Computed properties of Ni5Sn (R32)

This crystal was derived from Au5Sn (R32) by replacing Au by Ni.

How was it computed?
r2SCAN: meta-GGA DFT (our DFT code), gave the structure
HSE06: hybrid DFT (our DFT code), relaxed for itself
PBEsol: plane-wave DFT (our DFT code), relaxed for itself
MACE-MPA-0: machine-learned potential, relaxed for itself

Computing times, on virtual CPUs of a shared Intel Xeon server
Method | k-points | One run
r2SCAN (our DFT code) | 9×9×9 | 88 s on 1 CPU
PBEsol (our DFT code) | 9×9×9 | 76 s on 1 CPU
mBEEF (VASP) | 9×9×9 | not given
r2SCAN (our DFT code, second run) | 9×9×9 | 3 min on 1 CPU
HSE06 (our DFT code) | 7×7×7 | 86 s on 4 CPUs
MACE-MPA-0 | n/a | under 1 s on 1 CPU
One run is the wall time to compute the 6-atom cell from scratch, at fixed geometry with those k-points, plus any analysis of its bands, orbitals and charges, which differs between methods.

The properties listed below are for a state with no moment on Ni. HSE06 tends to make a metal's bands too wide and its moments too large, so a GGA is often nearer to measurement. The density of states is a broadened average over interpolated bands, and can be 20% or more from the value at the Fermi level itself.

What does the calculation predict?
Property | r2SCAN | HSE06 | PBEsol | MACE-MPA-0
Formation energy (eV/atom) | 0.004 | 0.049 | −0.086 | −0.062
Volume per atom (Å³) | 11.86 | 11.86 | 11.76 | 12.25
Bulk modulus (GPa) | n/a | n/a | 202 | 172
Density of states at E_F (states/eV per atom) | 1.26 | 0.68 | 1.33 | n/a
Shear modulus (GPa) | n/a | n/a | 71 | 62
Debye temperature from elasticity (K) | n/a | n/a | 397 | 374
Highest phonon at Γ (cm⁻¹) | 280 | 268 | 284 | 260

It has no band gap in r2SCAN, and the states at the Fermi level are mainly Ni d. It has none in HSE06 either.

What is known of its stability?
At 0 K, r2SCAN finds no imaginary vibration at the zone centre.

Where are the atoms?
The crystal is trigonal, R32 (No. 155, hexagonal axes), with a = 4.423 Å, c = 12.598 Å. Its sites are Sn 3b (0, 0, 1/2); Ni 6c (0, 0, 0.1675), 9d (0, 0.6768, 0).